Crystal record: ZrTiNb2N4 (Pmm2)

This crystal was modelled from ZrTaNb2N4 (Pmm2; itself made from NbN by substitution) by replacing Ta by Ti.

How was it computed?
The geometry is from r2SCAN (our DFT code, 500 eV cutoff) under symmetry constraints. Values from PBEsol (our DFT code) follow a separate relaxation.

Computing times, on virtual CPUs of a shared AMD EPYC server
Method | k-points | One run
r2SCAN (our DFT code) | 12×7×7 | 71 s on 1 CPU
PBEsol (our DFT code) | 12×7×7 | 47 s on 1 CPU
LAK (VASP) | 12×7×7 | not given
HSE06 (our DFT code) | 10×6×6 | 2.8 min on 4 CPUs
HSEsol+SOC (our DFT code) | 10×6×6 | 6.3 min on 12 CPUs
PBEsol+DMFT (w2dynamics) | 12×6×6 | not given
One run is the wall time to compute the 8-atom cell from scratch, at fixed geometry with those k-points, plus any analysis of its bands, orbitals and charges, which differs between methods. DMFT's k-points and times are for primitive cells, which can have fewer atoms, and one run covers its bands and all the iterations of its loop.

The resistivity is only the part that phonons cause in a perfect, ordered crystal, by the Boltzmann equation with harmonic phonons and no thermal expansion. In tests, half of 74 compounds measured 1.1 to 2 times r2SCAN's value, or 1.2 to 2.1 times PBEsol's, in part from their defects. A quarter measured more, carbides often several times as much, and a few about a third less than was computed. The mean over directions is the inverse of the mean conductivity, and is near a polycrystal's value.

Where are the atoms?
The crystal is orthorhombic (Pmm2). Its primitive cell in JSON:
{"lattice_angstrom": [[3.0108, 0.0, 0.0], [0.0, 5.4396, 0.0], [0.0, 0.0, 5.2392]], "species": ["N", "N", "N", "N", "Zr", "Nb", "Nb", "Ti"], "fractional": [[0.0, 0.2435, 0.0023], [0.0, 0.7565, 0.0023], [0.5, 0.242, 0.4973], [0.5, 0.758, 0.4973], [0.0, 0.5, 0.6661], [0.0, 0.0, 0.3299], [0.5, 0.5, 0.1655], [0.5, 0.0, 0.8394]]}

What is known of its stability?
At 0 K, r2SCAN finds no imaginary vibration in a supercell of 128 atoms.

What does the calculation predict?
Formation energy (eV/atom): r2SCAN gives −1.557, PBEsol gives −1.563
Volume per atom (Å³): r2SCAN gives 10.73, PBEsol gives 10.50
Resistivity from phonons at 300 K (mean over directions), in μΩ cm: r2SCAN gives 29.0, PBEsol gives 22.7
Bulk modulus (GPa): PBEsol gives 304

It has no band gap in r2SCAN, and the states at the Fermi level are mainly Nb d and Ti d. It has none in HSE06 or HSEsol+SOC either. Dynamical mean-field theory (PBEsol+DMFT in w2dynamics; U = 3.1 eV and J = 0.48 eV on Nb d; U = 4.6 eV and J = 0.57 eV on Ti d; a static U of 6 eV on N p) describes the paramagnet at 600 K. Such results depend on U and J, and some true Mott insulators stay metals. The paramagnet is a Fermi liquid. It has a mass enhancement of 1.1 and no large unscreened d moment.